Relaxed structures: BaMnZnF6

In BaMnZnF6, every Mn atom was replaced by Fe or Ni. Each began in the structure of BaMnZnF6, and the atoms and the lattice relaxed within its symmetry.

BaMnZnF6 (P312), spin-polarized, relaxed in PBEsol (our DFT code):
{"group": "P312", "cell": {"a": 5.471, "c": 5.502}, "sites": [["Ba", "1c", "1/3", "2/3", 0], ["F", "6l", 0.3424, 0.0445, 0.2916], ["Mn", "1b", 0, 0, 0.5], ["Zn", "1f", "2/3", "1/3", 0.5]]}

BaMnZnF6 (P312), spin-polarized, relaxed in LDA+U (GPAW):
{"group": "P312", "cell": {"a": 5.402, "c": 5.429}, "sites": [["Ba", "1c", "1/3", "2/3", 0], ["F", "6l", 0.3458, 0.0481, 0.29], ["Mn", "1b", 0, 0, 0.5], ["Zn", "1f", "2/3", "1/3", 0.5]]}

BaMnZnF6 (P312), spin-polarized, relaxed in rMS-RPBEl (VASP):
{"group": "P312", "cell": {"a": 5.596, "c": 5.656}, "sites": [["Ba", "1c", "1/3", "2/3", 0], ["F", "6l", 0.3425, 0.0437, 0.2945], ["Mn", "1b", 0, 0, 0.5], ["Zn", "1f", "2/3", "1/3", 0.5]]}

BaMnZnF6 (P312), spin-polarized, relaxed in PBEsol+U (SIESTA):
{"group": "P312", "cell": {"a": 5.492, "c": 5.471}, "sites": [["Ba", "1c", "1/3", "2/3", 0], ["F", "6l", 0.3427, 0.0459, 0.2892], ["Mn", "1b", 0, 0, 0.5], ["Zn", "1f", "2/3", "1/3", 0.5]]}

BaFeZnF6 (P312), spin-polarized, relaxed in PBEsol (our DFT code):
{"group": "P312", "cell": {"a": 5.457, "c": 5.446}, "sites": [["Ba", "1c", "1/3", "2/3", 0], ["F", "6l", 0.3375, 0.0416, 0.296], ["Fe", "1b", 0, 0, 0.5], ["Zn", "1f", "2/3", "1/3", 0.5]]}

BaFeZnF6 (P312), spin-polarized, relaxed in r2SCAN (our DFT code):
{"group": "P312", "cell": {"a": 5.465, "c": 5.494}, "sites": [["Ba", "1c", "1/3", "2/3", 0], ["F", "6l", 0.3389, 0.0438, 0.2974], ["Fe", "1b", 0, 0, 0.5], ["Zn", "1f", "2/3", "1/3", 0.5]]}

BaFeZnF6 (P312), spin-polarized, relaxed in rMS-RPBEl (VASP) (doubtful: the run may have ended in a false, metastable or unconverged electronic or spin state):
{"group": "P312", "cell": {"a": 5.532, "c": 5.666}, "sites": [["Ba", "1c", "1/3", "2/3", 0], ["F", "6l", 0.337, 0.0413, 0.2965], ["Fe", "1b", 0, 0, 0.5], ["Zn", "1f", "2/3", "1/3", 0.5]]}

BaNiZnF6 (P312), spin-polarized, relaxed in PBEsol (our DFT code):
{"group": "P312", "cell": {"a": 5.33, "c": 5.527}, "sites": [["Ba", "1c", "1/3", "2/3", 0], ["F", "6l", 0.3286, 0.0398, 0.2963], ["Ni", "1b", 0, 0, 0.5], ["Zn", "1f", "2/3", "1/3", 0.5]]}

BaNiZnF6 (P312), spin-polarized, relaxed in LDA+U (GPAW):
{"group": "P312", "cell": {"a": 5.241, "c": 5.468}, "sites": [["Ba", "1c", "1/3", "2/3", 0], ["F", "6l", 0.3294, 0.0432, 0.2957], ["Ni", "1b", 0, 0, 0.5], ["Zn", "1f", "2/3", "1/3", 0.5]]}

BaNiZnF6 (P312), spin-polarized, relaxed in rMS-RPBEl (VASP):
{"group": "P312", "cell": {"a": 5.452, "c": 5.675}, "sites": [["Ba", "1c", "1/3", "2/3", 0], ["F", "6l", 0.3289, 0.0399, 0.2988], ["Ni", "1b", 0, 0, 0.5], ["Zn", "1f", "2/3", "1/3", 0.5]]}

BaNiZnF6 (P312), spin-polarized, relaxed in PBEsol+U (SIESTA):
{"group": "P312", "cell": {"a": 5.348, "c": 5.511}, "sites": [["Ba", "1c", "1/3", "2/3", 0], ["F", "6l", 0.3288, 0.0416, 0.294], ["Ni", "1b", 0, 0, 0.5], ["Zn", "1f", "2/3", "1/3", 0.5]]}
